Relaxed structures: La5Se4S

Films of La5Se4S with (100) faces were cut to different thicknesses. Each has the bulk's composition, and bare surfaces. Indices refer to the conventional cell of the ordered crystal (I4/mmm). On the cubic axes of the simpler crystal in which S and Se aren't told apart, (100) is of the type {110}. The in-plane lattice was held at the bulk's, and all atoms relaxed.

La5Se4S (I4/mmm), relaxed in r2SCAN+SOC:
{"group": "I4/mmm", "cell": {"a": 4.29, "c": 30.31}, "sites": [["La", "2a", 0, 0, 0], ["La", "4e", 0, 0, 0.2006], ["La", "4e", 0, 0, 0.4034], ["S", "2b", 0, 0, 0.5], ["Se", "4e", 0, 0, 0.1], ["Se", "4e", 0, 0, 0.3016]]}

The (100) surface of La5Se4S (I4/mmm), 4.2 Å film, relaxed in r2SCAN:
20
Lattice="30.3136 0 0 0 4.2906 0 0 0 15.1147" pbc="T T F"
Se 12.106 2.145 6.24
Se 18.207 2.145 6.24
Se 6.016 2.145 6.364
Se 24.298 2.145 6.364
S 0 2.145 6.635
La 15.157 2.145 6.724
La 9.08 2.145 6.787
La 21.233 2.145 6.787
La 2.956 2.145 6.91
La 27.358 2.145 6.91
La 12.201 0 8.204
La 18.113 0 8.204
La 6.076 0 8.327
La 24.237 0 8.327
La 0 0 8.391
S 15.157 0 8.48
Se 9.141 0 8.751
Se 21.173 0 8.751
Se 3.051 0 8.874
Se 27.263 0 8.874

The (100) surface of La5Se4S (I4/mmm), 4.2 Å film, relaxed in PBEsol:
20
Lattice="29.8755 0 0 0 4.2293 0 0 0 15.1147" pbc="T T F"
Se 11.932 2.115 6.242
Se 17.943 2.115 6.242
Se 5.93 2.115 6.371
Se 23.946 2.115 6.371
S 0 2.115 6.65
La 14.938 2.115 6.702
La 8.95 2.115 6.768
La 20.925 2.115 6.768
La 2.915 2.115 6.903
La 26.961 2.115 6.903
La 12.023 0 8.211
La 17.852 0 8.211
La 5.988 0 8.346
La 23.888 0 8.346
La 0 0 8.413
S 14.938 0 8.464
Se 9.008 0 8.744
Se 20.868 0 8.744
Se 3.005 0 8.873
Se 26.87 0 8.873

The (100) surface of La5Se4S (I4/mmm), 6.3 Å film, relaxed in r2SCAN:
30
Lattice="30.3136 0 0 0 4.2906 0 0 0 17.2293" pbc="T T F"
Se 6.026 2.145 6.416
Se 12.117 2.145 6.42
Se 18.196 2.145 6.42
Se 24.288 2.145 6.416
S 0 2.145 6.557
La 2.931 2.145 6.666
La 9.077 2.145 6.659
La 21.237 2.145 6.659
La 27.383 2.145 6.666
La 15.157 2.145 6.776
La 0 0 8.615
Se 3.019 0 8.615
La 6.042 0 8.615
Se 9.109 0 8.615
La 12.2 0 8.615
S 15.157 0 8.615
La 18.114 0 8.615
Se 21.204 0 8.615
La 24.272 0 8.615
Se 27.294 0 8.615
La 15.157 2.145 10.454
La 2.931 2.145 10.563
La 9.077 2.145 10.57
La 21.237 2.145 10.57
La 27.383 2.145 10.563
S 0 2.145 10.672
Se 6.026 2.145 10.813
Se 12.117 2.145 10.809
Se 18.196 2.145 10.809
Se 24.288 2.145 10.813

The (100) surface of La5Se4S (I4/mmm), 6.3 Å film, relaxed in PBEsol:
30
Lattice="29.8755 0 0 0 4.2293 0 0 0 17.2293" pbc="T T F"
Se 5.935 2.115 6.432
Se 11.943 2.115 6.438
Se 17.932 2.115 6.438
Se 23.94 2.115 6.432
S 0 2.115 6.576
La 2.891 2.115 6.685
La 8.945 2.115 6.679
La 20.931 2.115 6.679
La 26.985 2.115 6.685
La 14.938 2.115 6.789
La 0 0 8.615
Se 2.977 0 8.615
La 5.958 0 8.615
Se 8.978 0 8.615
La 12.017 0 8.615
S 14.938 0 8.615
La 17.858 0 8.615
Se 20.897 0 8.615
La 23.917 0 8.615
Se 26.898 0 8.615
La 14.938 2.115 10.44
La 2.891 2.115 10.544
La 26.985 2.115 10.544
La 8.945 2.115 10.55
La 20.931 2.115 10.55
S 0 2.115 10.653
Se 5.935 2.115 10.797
Se 11.943 2.115 10.791
Se 17.932 2.115 10.791
Se 23.94 2.115 10.797

The (100) surface of La5Se4S (I4/mmm), 8.5 Å film, relaxed in r2SCAN:
40
Lattice="30.3136 0 0 0 4.2906 0 0 0 19.344" pbc="T T F"
Se 12.118 2.145 6.324
Se 18.196 2.145 6.324
Se 6.002 2.145 6.381
Se 24.311 2.145 6.381
S 0 2.145 6.637
La 9.061 2.145 6.61
La 21.253 2.145 6.61
La 2.916 2.145 6.676
La 15.157 2.145 6.714
La 27.398 2.145 6.676
La 12.203 0 8.504
La 18.111 0 8.504
La 6.072 0 8.563
Se 9.13 0 8.614
S 15.157 0 8.569
Se 21.184 0 8.614
La 24.241 0 8.563
La 0 0 8.711
Se 3.034 0 8.676
Se 27.28 0 8.676
La 15.157 2.145 10.633
Se 6.027 2.145 10.73
Se 12.123 2.145 10.668
Se 18.19 2.145 10.668
Se 24.286 2.145 10.73
S 0 2.145 10.775
La 2.954 2.145 10.84
La 9.084 2.145 10.781
La 21.229 2.145 10.781
La 27.36 2.145 10.84
La 0 0 12.63
La 6.096 0 12.734
La 12.241 0 12.668
S 15.157 0 12.707
La 18.073 0 12.668
La 24.217 0 12.734
Se 3.039 0 13.02
Se 9.154 0 12.963
Se 21.159 0 12.963
Se 27.275 0 13.02

The (100) surface of La5Se4S (I4/mmm), 8.5 Å film, relaxed in PBEsol:
40
Lattice="29.8755 0 0 0 4.2293 0 0 0 19.344" pbc="T T F"
Se 5.917 2.115 6.407
Se 11.941 2.115 6.357
Se 17.934 2.115 6.357
Se 23.958 2.115 6.407
S 0 2.115 6.668
La 2.88 2.115 6.744
La 8.933 2.115 6.673
La 20.942 2.115 6.673
La 26.995 2.115 6.744
La 14.938 2.115 6.764
La 12.024 0 8.519
La 17.851 0 8.519
La 5.983 0 8.572
Se 8.996 0 8.637
S 14.938 0 8.588
Se 20.88 0 8.637
La 23.893 0 8.572
La 0 0 8.713
Se 2.989 0 8.695
Se 26.887 0 8.695
Se 11.949 2.115 10.649
La 14.938 2.115 10.631
Se 17.926 2.115 10.649
Se 5.942 2.115 10.707
Se 23.934 2.115 10.707
S 0 2.115 10.756
La 2.913 2.115 10.825
La 8.955 2.115 10.772
La 20.921 2.115 10.772
La 26.962 2.115 10.825
La 0 0 12.58
La 12.058 0 12.6
La 17.818 0 12.6
La 6.005 0 12.671
S 14.938 0 12.676
La 23.871 0 12.671
Se 9.02 0 12.937
Se 20.855 0 12.937
Se 2.996 0 12.987
Se 26.879 0 12.987

The (100) surface of La5Se4S (I4/mmm), 8.5 Å film, relaxed in r2SCAN+SOC:
40
Lattice="30.3106 0 0 0 4.2903 0 0 0 19.344" pbc="T T F"
Se 12.118 2.145 6.324
Se 18.193 2.145 6.324
Se 6.003 2.145 6.38
Se 24.307 2.145 6.38
S 0 2.145 6.634
La 9.062 2.145 6.611
La 21.249 2.145 6.611
La 2.916 2.145 6.675
La 15.155 2.145 6.718
La 27.395 2.145 6.675
La 12.201 0 8.504
La 18.11 0 8.504
La 6.071 0 8.562
Se 9.128 0 8.615
S 15.155 0 8.572
Se 21.183 0 8.615
La 24.24 0 8.562
La 0 0 8.708
Se 3.033 0 8.675
Se 27.278 0 8.675
La 15.155 2.145 10.636
Se 6.028 2.145 10.729
Se 12.122 2.145 10.669
Se 18.188 2.145 10.669
Se 24.283 2.145 10.729
S 0 2.145 10.772
La 2.955 2.145 10.84
La 9.085 2.145 10.782
La 21.226 2.145 10.782
La 27.356 2.145 10.84
La 0 0 12.626
La 6.094 0 12.733
La 12.239 0 12.669
S 15.155 0 12.71
La 18.071 0 12.669
La 24.217 0 12.733
Se 3.037 0 13.02
Se 9.152 0 12.964
Se 21.159 0 12.964
Se 27.273 0 13.02
